Relaxed structures: Sr2CoGe

Superlattices of Sr2CoGe and Ba2CoGe were built with (10-10) interfaces. Each has n planes of Sr and then n of Ba, and n was varied. Indices refer to the conventional cell of the ordered crystal (R3m). Each stands free: its atoms and lattice relaxed, so the two kinds of layer share one in-plane lattice. The two pure crystals are given unstrained, in the same structure.

Sr2CoGe (R3m), relaxed in PBEsol:
{"group": "R3m", "cell": {"a": 4.116, "c": 24.344}, "sites": [["Co", "3a", 0, 0, 0.4171], ["Ge", "3a", 0, 0, 0.7505], ["Sr", "3a", 0, 0, 0.1682], ["Sr", "3a", 0, 0, 0.9995]]}

BaSrCoGe (Pm), 1 + 1 superlattice, relaxed in PBEsol:
{"group": "Pm", "cell": {"a": 7.207, "b": 4.17, "c": 8.701, "beta": 105.28}, "sites": [["Ba", "1a", 0.1677, 0, 0.5067], ["Ba", "1a", 0.9988, 0, 0.9956], ["Co", "1a", 0.4152, 0, 0.2503], ["Co", "1b", 0.9187, 0.5, 0.2521], ["Ge", "1a", 0.7486, 0, 0.253], ["Ge", "1b", 0.2527, 0.5, 0.2499], ["Sr", "1b", 0.5092, 0.5, 0.0111], ["Sr", "1b", 0.6595, 0.5, 0.4924]]}

BaSrCoGe (Pm), 2 + 2 superlattice, relaxed in r2SCAN:
{"group": "Pm", "cell": {"a": 9.89, "b": 4.194, "c": 13.003, "beta": 102.17}, "sites": [["Ba", "1a", 0.3391, 0, 0.8361], ["Ba", "1a", 0.994, 0, 0.0041], ["Ba", "1b", 0.0894, 0.5, 0.5776], ["Ba", "1b", 0.7489, 0.5, 0.7465], ["Co", "1a", 0.3301, 0, 0.085], ["Co", "1a", 0.8378, 0, 0.5809], ["Co", "1b", 0.0861, 0.5, 0.8352], ["Co", "1b", 0.5834, 0.5, 0.3311], ["Ge", "1a", 0.0042, 0, 0.7503], ["Ge", "1a", 0.4981, 0, 0.2491], ["Ge", "1b", 0.2494, 0.5, 0.0041], ["Ge", "1b", 0.7528, 0.5, 0.4953], ["Sr", "1a", 0.5104, 0, 0.4926], ["Sr", "1a", 0.8254, 0, 0.3314], ["Sr", "1b", 0.2568, 0.5, 0.2502], ["Sr", "1b", 0.5757, 0.5, 0.0896]]}

BaSrCoGe (Pm), 2 + 2 superlattice, relaxed in PBEsol:
{"group": "Pm", "cell": {"a": 9.681, "b": 4.15, "c": 12.788, "beta": 101.36}, "sites": [["Ba", "1a", 0.3392, 0, 0.8348], ["Ba", "1a", 0.9948, 0, 0.0037], ["Ba", "1b", 0.0888, 0.5, 0.5778], ["Ba", "1b", 0.7487, 0.5, 0.7475], ["Co", "1a", 0.3311, 0, 0.0846], ["Co", "1a", 0.837, 0, 0.5817], ["Co", "1b", 0.0866, 0.5, 0.8351], ["Co", "1b", 0.5832, 0.5, 0.3315], ["Ge", "1a", 0.0041, 0, 0.7503], ["Ge", "1a", 0.4984, 0, 0.2491], ["Ge", "1b", 0.2501, 0.5, 0.0033], ["Ge", "1b", 0.752, 0.5, 0.4959], ["Sr", "1a", 0.508, 0, 0.4936], ["Sr", "1a", 0.827, 0, 0.3317], ["Sr", "1b", 0.255, 0.5, 0.25], ["Sr", "1b", 0.5776, 0.5, 0.0886]]}

Ba2CoGe (R3m), relaxed in PBEsol:
{"group": "R3m", "cell": {"a": 4.19, "c": 26.189}, "sites": [["Ba", "3a", 0, 0, 0.002], ["Ba", "3a", 0, 0, 0.1656], ["Co", "3a", 0, 0, 0.4171], ["Ge", "3a", 0, 0, 0.7505]]}
